Crystal record: Ta4NbMoC2N4 (P3m1)

This crystal was derived from Ta2NbCN2 (P3m1; itself made from TaN by substitution) by replacing 50% of the Nb by V in an ordered pattern, then replacing V by Mo.

Method
VASP relaxed the cell in PBE, with PBE PAW potentials (C, N, Nb_sv, Mo_sv, Ta_pv), a 520 eV cutoff, Gaussian smearing of 0.1 eV. A copy was also relaxed with the machine-learned potential MACE-MPA-0.

Computing times, on virtual CPUs of a shared server
Method | k-points | One run
PBE (VASP) | 13×13×2 | 3.7 min on 2 CPUs
MACE-MPA-0 | n/a | under 1 s on 1 CPU
One run is the wall time to compute the 12-atom cell from scratch, at fixed geometry with those k-points, plus any analysis of its bands, orbitals and charges, which differs between methods.

The density of states is a broadened average over interpolated bands, and can be 20% or more from the value at the Fermi level itself. The formation energy's elemental references include diamond-cubic C.

Structure
{"space_group": "P3m1 (No. 156)", "abc_angstrom": [2.966, 2.966, 17.287], "angles": [90, 90, 120], "sites": [["C", "1a", 0, 0, 0.1719], ["C", "1a", 0, 0, 0.666], ["N", "1a", 0, 0, 0.9998], ["N", "1a", 0, 0, 0.4967], ["N", "1a", 0, 0, 0.3315], ["N", "1a", 0, 0, 0.8355], ["Mo", "1b", 0.3333, 0.6667, 0.2498], ["Nb", "1b", 0.3333, 0.6667, 0.7487], ["Ta", "1b", 0.3333, 0.6667, 0.0847], ["Ta", "1b", 0.3333, 0.6667, 0.5839], ["Ta", "1b", 0.3333, 0.6667, 0.4152], ["Ta", "1b", 0.3333, 0.6667, 0.9164]]}

Properties
Property | PBE | MACE-MPA-0
Formation energy (eV/atom) | −0.827 | −0.696
Volume per atom (Å³) | 10.97 | 10.94
Bulk modulus (GPa) | n/a | 339
Density of states within 0.4 eV of E_F (states/eV per atom) | 0.28 | n/a

It has no band gap in PBE.

Stability
At 0 K, MACE-MPA-0 finds no imaginary vibration in a supercell of 48 atoms.